Relaxed structures from a DFT study of InP (F-43m) with O on 6.25% of the P sites (1.2×10²¹ cm⁻³); periodic array of neutral dopants, at the undoped r2SCAN+rVV10 lattice

They can include metastable forms, forms that only their symmetry keeps from distorting, and reference structures, such as a clean host or a free molecule. Many lattices were held, and may come from another functional.

A doped cell (In16P15O), relaxed in r2SCAN on the undoped crystal's lattice:
{"group": "I-43m", "cell": {"a": 11.771}, "sites": [["In", "8c", 0.1131, 0.1131, 0.8869], ["In", "24g", 0.1249, 0.3732, 0.6268], ["O", "2a", 0, 0, 0], ["P", "6b", 0, 0, 0.5], ["P", "24g", 0, 0.2462, 0.2462]]}
